Relaxed structures: Hf4VS8Se2

Sheets with different numbers of layers were taken from layered Hf4VS8Se2, stacked as in the bulk. Each sheet stands free in vacuum, and its atoms and in-plane lattice relaxed.

Hf4VS8Se2 (Cm), spin-polarized, relaxed in rVV10:
{"group": "Cm", "cell": {"a": 22.282, "b": 3.641, "c": 8.595, "beta": 104.48}, "sites": [["Hf", "2a", 0.0023, 0, 0.9867], ["Hf", "2a", 0.1942, 0, 0.595], ["Hf", "2a", 0.3005, 0.5, 0.405], ["Hf", "2a", 0.3992, 0, 0.1955], ["S", "2a", 0.0823, 0, 0.6012], ["S", "2a", 0.1163, 0, 0.9955], ["S", "2a", 0.1822, 0.5, 0.383], ["S", "2a", 0.2835, 0, 0.1871], ["S", "2a", 0.3135, 0, 0.6189], ["S", "2a", 0.3852, 0.5, 0.9805], ["S", "2a", 0.4157, 0.5, 0.4144], ["S", "2a", 0.4873, 0, 0.7753], ["Se", "2a", 0.0227, 0.5, 0.2277], ["Se", "2a", 0.216, 0.5, 0.8353], ["V", "2a", 0.0992, 0.5, 0.7989]]}

A sheet of Hf4VS8Se2 (Cm), 1 layer, spin-polarized, relaxed in r2SCAN+D3(BJ):
15
Lattice="15.6275 -0.0119 0 -0.4184 3.604 0 0 0 16.1092" pbc="T T F"
S 8.272 0.96 6.446
S 4.914 2.397 6.504
S 1.961 0.228 6.601
S 14.295 1.66 6.648
S 11.26 3.134 6.619
Hf 9.127 2.886 7.824
Hf 6.191 0.719 7.935
V 12.35 1.434 7.986
Hf 2.86 2.158 7.972
Hf 15.084 3.578 8.093
S 7.053 2.645 9.335
S 4.147 0.481 9.397
S 12.986 3.334 9.371
Se 10.376 1.205 9.5
Se 0.796 1.919 9.676

A sheet of Hf4VS8Se2 (Cm), 1 layer, spin-polarized, relaxed in rVV10:
15
Lattice="15.7929 0.0015 0 -0.4198 3.6154 0 0 0 16.1092" pbc="T T F"
S 2.006 0.233 6.535
S 8.372 0.972 6.473
S 4.987 2.411 6.494
S 14.433 1.676 6.56
S 11.372 3.152 6.627
Hf 9.224 2.903 7.887
Hf 6.255 0.726 7.963
V 12.476 1.449 8.003
Hf 2.891 2.168 7.953
Hf 15.25 3.603 7.99
S 4.172 0.484 9.416
S 7.116 2.658 9.397
S 13.15 3.359 9.367
Se 10.496 1.219 9.591
Se 0.786 1.923 9.651

A sheet of Hf4VS8Se2 (Cm), 2 layers, spin-polarized, relaxed in r2SCAN+D3(BJ):
30
Lattice="15.6158 -0.0114 0 -0.418 3.6003 0 0 0 22.0226" pbc="T T F"
S 1.969 0.229 6.544
S 8.269 0.96 6.463
S 4.934 2.397 6.497
S 14.252 1.655 6.606
S 11.245 3.13 6.639
Hf 9.113 2.883 7.842
Hf 6.178 0.717 7.95
Hf 2.851 2.155 7.926
V 12.321 1.43 8.019
Hf 15.065 3.573 8.021
S 4.121 0.478 9.377
S 7.038 2.642 9.355
S 13.003 3.334 9.368
Se 10.366 1.203 9.52
Se 0.796 1.917 9.601
S 14.378 1.669 12.445
S 2.146 0.249 12.527
S 8.126 0.943 12.495
S 4.793 2.381 12.487
S 11.074 3.11 12.488
Hf 0.056 0.007 13.815
V 2.873 2.158 13.842
Hf 6.011 0.698 13.934
Hf 12.326 1.431 13.942
Hf 8.994 2.869 13.901
S 3.925 0.456 15.229
S 13.183 3.355 15.341
S 10.241 1.189 15.352
Se 0.93 1.932 15.444
Se 6.888 2.624 15.546

A sheet of Hf4VS8Se2 (Cm), 2 layers, spin-polarized, relaxed in rVV10:
30
Lattice="15.7883 0.0008 0 -0.4198 3.6158 0 0 0 22.0226" pbc="T T F"
S 2.002 0.232 6.505
S 8.369 0.972 6.467
S 4.997 2.412 6.48
S 14.41 1.673 6.561
S 11.376 3.153 6.648
Hf 2.888 2.168 7.917
Hf 9.218 2.902 7.878
Hf 6.249 0.725 7.962
Hf 15.24 3.602 7.969
V 12.459 1.447 8.052
S 4.161 0.483 9.399
S 7.108 2.658 9.397
S 13.161 3.36 9.392
Se 10.477 1.216 9.592
Se 0.803 1.925 9.616
S 8.24 0.957 12.449
S 14.537 1.688 12.44
S 4.844 2.395 12.404
S 2.166 0.252 12.506
S 11.206 3.133 12.478
Hf 0.052 0.006 13.84
Hf 6.075 0.705 13.848
V 2.896 2.169 13.837
Hf 9.088 2.887 13.901
Hf 12.458 1.446 13.962
S 3.98 0.462 15.218
S 10.347 1.201 15.38
S 13.329 3.38 15.383
Se 0.943 1.942 15.5
Se 6.943 2.638 15.536
